Relaxed structures: Ru2GaB

In Ru2GaB, one Ru atom in 12 was replaced by Cu or Pt. All runs used one cell of 24 atoms, in which the atoms and the lattice relaxed.

Ru2GaB (C2/c), relaxed in r2SCAN:
{"group": "C2/c", "cell": {"a": 2.952, "b": 10.754, "c": 5.954, "beta": 90.02}, "sites": [["B", "4e", 0, 0.2866, 0.75], ["Ga", "4e", 0, 0.4939, 0.25], ["Ru", "8f", 0, 0.1425, 0.4969]]}

Ru2GaB (C2/c), relaxed in PBEsol:
{"group": "C2/c", "cell": {"a": 2.934, "b": 10.707, "c": 5.949, "beta": 90.02}, "sites": [["B", "4e", 0, 0.2862, 0.75], ["Ga", "4e", 0, 0.4931, 0.25], ["Ru", "8f", 0, 0.1426, 0.4964]]}

Cu substituting for Ru in Ru2GaB (C2/c), 1 in 12, relaxed in r2SCAN:
24
Lattice="2.9576 -0.0115 -5.8759 -4.4323 -5.4385 -0.0086 -4.4331 5.4391 0.0123" pbc="T T T"
Ru -1.453 -3.928 -5.871
Cu 0.003 1.653 -5.855
Ru -2.973 1.509 -5.84
B -2.886 -3.105 -4.409
Ga -4.427 -0.096 -4.412
Ga -1.463 -0.058 -4.439
Ga 1.462 -0.054 -4.447
B -4.436 2.3 -4.398
B -1.541 2.335 -4.394
Ru -0.008 1.541 -3.001
Ru -5.905 -1.571 -2.93
Ru -2.953 -1.571 -2.923
Ru -0.004 -1.57 -2.936
Ru -5.903 1.528 -2.934
Ru -2.952 1.547 -2.895
B -4.428 -2.336 -1.475
B -1.475 -2.339 -1.463
Ga -7.395 0.041 -1.467
B -2.961 3.193 -1.469
Ga -4.409 0.049 -1.413
Ga -1.489 0.048 -1.437
Ru -2.952 -1.595 -0.012
Ru -5.882 -1.547 -0.03
Ru -4.464 3.894 -0.019

Cu substituting for Ru in Ru2GaB (C2/c), 1 in 12, relaxed in PBEsol:
24
Lattice="2.9359 -0.0111 -5.8715 -4.4004 -5.4205 -0.0085 -4.401 5.421 0.0117" pbc="T T T"
Ru -1.447 -3.915 -5.862
Ru -2.948 1.503 -5.837
Cu 0.002 1.661 -5.845
B -2.871 -3.091 -4.407
Ga -4.395 -0.103 -4.409
Ga -1.447 -0.062 -4.437
Ga 1.445 -0.059 -4.443
B -4.403 2.292 -4.393
B -1.525 2.333 -4.395
Ru -0.008 1.538 -2.996
Ru -5.863 -1.566 -2.926
Ru -2.931 -1.566 -2.919
Ru -0.006 -1.567 -2.932
Ru -5.861 1.522 -2.935
Ru -2.93 1.545 -2.902
B -4.396 -2.334 -1.473
B -1.465 -2.338 -1.463
Ga -7.343 0.045 -1.467
B -2.939 3.175 -1.467
Ga -4.369 0.06 -1.411
Ga -1.486 0.059 -1.432
Ru -2.931 -1.601 -0.014
Ru -5.836 -1.539 -0.032
Ru -4.435 3.884 -0.022

Pt substituting for Ru in Ru2GaB (C2/c), 1 in 12, relaxed in r2SCAN:
24
Lattice="2.961 -0.0077 -5.8968 -4.4402 -5.4572 -0.0064 -4.4409 5.4578 0.0074" pbc="T T T"
Ru -1.459 -3.918 -5.888
Ru -2.98 1.539 -5.864
B -2.891 -3.099 -4.417
Ga -4.439 -0.078 -4.427
Ga -1.499 -0.077 -4.417
Ga 1.498 -0.075 -4.419
B -4.442 2.322 -4.426
B -1.547 2.354 -4.406
Ru -5.918 1.546 -2.956
Ru -0.003 1.548 -2.993
Ru -5.92 -1.573 -2.933
Ru -2.963 -1.571 -2.925
Ru 0.003 -1.574 -2.941
Ru -2.96 1.543 -2.936
B -4.435 -2.339 -1.476
B -1.483 -2.336 -1.466
Ga -4.462 0.033 -1.469
Ga -1.453 0.034 -1.484
Ga -7.405 0.059 -1.47
B -2.964 3.198 -1.482
Ru -2.959 -1.557 -0.012
Ru -5.902 -1.532 -0.025
Pt -2.958 1.549 -0.004
Ru -4.461 3.927 -0.019

Pt substituting for Ru in Ru2GaB (C2/c), 1 in 12, relaxed in PBEsol:
24
Lattice="2.941 -0.007 -5.891 -4.4105 -5.4385 -0.006 -4.4112 5.4391 0.0066" pbc="T T T"
Ru -1.451 -3.903 -5.88
Ru -2.958 1.535 -5.857
B -2.874 -3.084 -4.413
Ga -4.409 -0.084 -4.422
Ga -1.487 -0.084 -4.411
Ga 1.485 -0.081 -4.413
B -4.413 2.317 -4.419
B -1.535 2.351 -4.404
Ru -5.879 1.541 -2.956
Ru -0.003 1.545 -2.993
Ru -5.88 -1.568 -2.928
Ru -2.944 -1.566 -2.919
Ru 0.001 -1.57 -2.936
Ru -2.94 1.541 -2.937
B -4.406 -2.337 -1.474
B -1.473 -2.334 -1.465
Ga -4.43 0.04 -1.469
Ga -1.446 0.041 -1.483
Ga -7.356 0.065 -1.472
B -2.944 3.182 -1.482
Ru -2.939 -1.557 -0.014
Ru -5.861 -1.527 -0.027
Pt -2.939 1.553 0
Ru -4.432 3.913 -0.021
